Relaxed structures: MgC2

Films of MgC2 with (001) faces were cut to different thicknesses. Each has the bulk's composition, and bare surfaces. The in-plane lattice was held at the bulk's, and all atoms relaxed.

The (001) surface of MgC2 (I4/mmm), 8.4 Å film, relaxed in r2SCAN (VASP):
9
Lattice="3.6035 0 0 0 3.6035 0 0 0 19.8847" pbc="T T F"
C 0 0 6.492
Mg 1.802 1.802 7.125
C 0 0 7.75
C 1.802 1.802 9.317
Mg 0 0 9.942
C 1.802 1.802 10.568
C 0 0 12.135
Mg 1.802 1.802 12.759
C 0 0 13.393

The (001) surface of MgC2 (I4/mmm), 8.4 Å film, relaxed in PBEsol (Quantum ESPRESSO):
9
Lattice="3.5765 0 0 0 3.5765 0 0 0 19.8847" pbc="T T F"
C 0 0 6.497
Mg 1.788 1.788 7.115
C 0 0 7.764
C 1.788 1.788 9.311
Mg 0 0 9.942
C 1.788 1.788 10.573
C 0 0 12.12
Mg 1.788 1.788 12.77
C 0 0 13.388

The (001) surface of MgC2 (I4/mmm), 11.2 Å film, relaxed in r2SCAN (VASP):
12
Lattice="3.6035 0 0 0 3.6035 0 0 0 22.6969" pbc="T T F"
C 0 0 6.492
Mg 1.802 1.802 7.125
C 0 0 7.75
C 1.802 1.802 9.314
Mg 0 0 9.942
C 1.802 1.802 10.566
C 0 0 12.131
Mg 1.802 1.802 12.755
C 0 0 13.382
C 1.802 1.802 14.947
Mg 0 0 15.572
C 1.802 1.802 16.205

The (001) surface of MgC2 (I4/mmm), 11.2 Å film, relaxed in PBEsol (Quantum ESPRESSO):
12
Lattice="3.5765 0 0 0 3.5765 0 0 0 22.6969" pbc="T T F"
C 0 0 6.513
Mg 1.788 1.788 7.099
C 0 0 7.781
C 1.788 1.788 9.288
Mg 0 0 9.964
C 1.788 1.788 10.55
C 0 0 12.147
Mg 1.788 1.788 12.733
C 0 0 13.408
C 1.788 1.788 14.916
Mg 0 0 15.598
C 1.788 1.788 16.184

The (001) surface of MgC2 (I4/mmm), 14.1 Å film, relaxed in r2SCAN (VASP):
15
Lattice="3.6035 0 0 0 3.6035 0 0 0 25.5092" pbc="T T F"
C 0 0 6.492
Mg 1.802 1.802 7.125
C 0 0 7.75
C 1.802 1.802 9.315
Mg 0 0 9.942
C 1.802 1.802 10.567
C 0 0 12.129
Mg 1.802 1.802 12.755
C 0 0 13.38
C 1.802 1.802 14.943
Mg 0 0 15.567
C 1.802 1.802 16.194
C 0 0 17.759
Mg 1.802 1.802 18.384
C 0 0 19.017

The (001) surface of MgC2 (I4/mmm), 14.1 Å film, relaxed in PBEsol (Quantum ESPRESSO):
15
Lattice="3.5765 0 0 0 3.5765 0 0 0 25.5092" pbc="T T F"
C 0 0 6.501
Mg 1.788 1.788 7.108
C 0 0 7.769
C 1.788 1.788 9.302
Mg 0 0 9.949
C 1.788 1.788 10.564
C 0 0 12.124
Mg 1.788 1.788 12.755
C 0 0 13.385
C 1.788 1.788 14.945
Mg 0 0 15.561
C 1.788 1.788 16.207
C 0 0 17.74
Mg 1.788 1.788 18.401
C 0 0 19.008

The (001) surface of MgC2 (I4/mmm), 16.9 Å film, relaxed in r2SCAN (VASP):
18
Lattice="3.6035 0 0 0 3.6035 0 0 0 28.3214" pbc="T T F"
C 0 0 6.494
Mg 1.802 1.802 7.123
C 0 0 7.752
C 1.802 1.802 9.312
Mg 0 0 9.944
C 1.802 1.802 10.564
C 0 0 12.131
Mg 1.802 1.802 12.751
C 0 0 13.383
C 1.802 1.802 14.938
Mg 0 0 15.57
C 1.802 1.802 16.19
C 0 0 17.758
Mg 1.802 1.802 18.377
C 0 0 19.009
C 1.802 1.802 20.569
Mg 0 0 21.198
C 1.802 1.802 21.827

The (001) surface of MgC2 (I4/mmm), 16.9 Å film, relaxed in PBEsol (Quantum ESPRESSO):
18
Lattice="3.5765 0 0 0 3.5765 0 0 0 28.3214" pbc="T T F"
C 0 0 6.508
Mg 1.788 1.788 7.101
C 0 0 7.776
C 1.788 1.788 9.293
Mg 0 0 9.958
C 1.788 1.788 10.554
C 0 0 12.138
Mg 1.788 1.788 12.74
C 0 0 13.399
C 1.788 1.788 14.922
Mg 0 0 15.581
C 1.788 1.788 16.184
C 0 0 17.767
Mg 1.788 1.788 18.364
C 0 0 19.029
C 1.788 1.788 20.546
Mg 0 0 21.22
C 1.788 1.788 21.813
